Crystal record: Pd9ZnBi2 (P4/mmm)

The starting structure is a calculated one from the Alexandria database (agm005869961).

r2SCAN: meta-GGA DFT (our DFT code), gave the structure
PBEsol: plane-wave DFT (our DFT code), relaxed for itself
PET-MAD-S 1.6: machine-learned potential, relaxed for itself
HSE06: hybrid DFT (our DFT code), relaxed for itself

Computing times, on virtual CPUs of a shared AMD EPYC server
Method | k-points | One run
r2SCAN (our DFT code) | 8×8×3 | 72 s on 1 CPU
r2SCAN (VASP) | 8×8×3 | not given
PBEsol (our DFT code) | 8×8×3 | 55 s on 1 CPU
r2SCAN-L (VASP) | 8×8×3 | not given
r2SCAN+D3(BJ)+SOC (our DFT code) | 8×8×3 | 78 s on 2 CPUs
HSE06 (our DFT code) | 8×8×3 | 44 s on 8 CPUs
PET-MAD-S 1.6 | n/a | under 1 s on 1 CPU
One run is the wall time to compute the 12-atom cell from scratch, at fixed geometry with those k-points, plus any analysis of its bands, orbitals and charges, which differs between methods.

HSE06 tends to make a metal's bands too wide and its moments too large, so a GGA is often nearer to measurement. The density of states is a broadened average over interpolated bands, and can be 20% or more from the value at the Fermi level itself.

data_Pd9ZnBi2
_symmetry_space_group_name_H-M 'P4/mmm'
_symmetry_Int_Tables_number 123
_cell_length_a 4.039
_cell_length_b 4.039
_cell_length_c 11.986
_cell_angle_alpha 90
_cell_angle_beta 90
_cell_angle_gamma 90
loop_
_atom_site_label
_atom_site_fract_x
_atom_site_fract_y
_atom_site_fract_z
Zn1 0.5 0.5 0
Pd1 0 0 0
Pd2 0 0.5 0.5
Pd3 0 0 0.3322
Pd4 0 0.5 0.1538
Bi1 0.5 0.5 0.3195

At 0 K, PBEsol finds no imaginary vibration at the zone centre.

Property | Method and value
Formation energy (eV/atom) | r2SCAN gives −0.295, PBEsol gives −0.300, PET-MAD-S 1.6 gives −0.294, HSE06 gives −0.466
Bulk modulus (GPa) | PBEsol gives 164, PET-MAD-S 1.6 gives 132
Density of states within 0.4 eV of E_F (states/eV per atom) | r2SCAN gives 0.47, PBEsol gives 0.48, HSE06 gives 0.30
Shear modulus (GPa) | PBEsol gives 52, PET-MAD-S 1.6 gives 43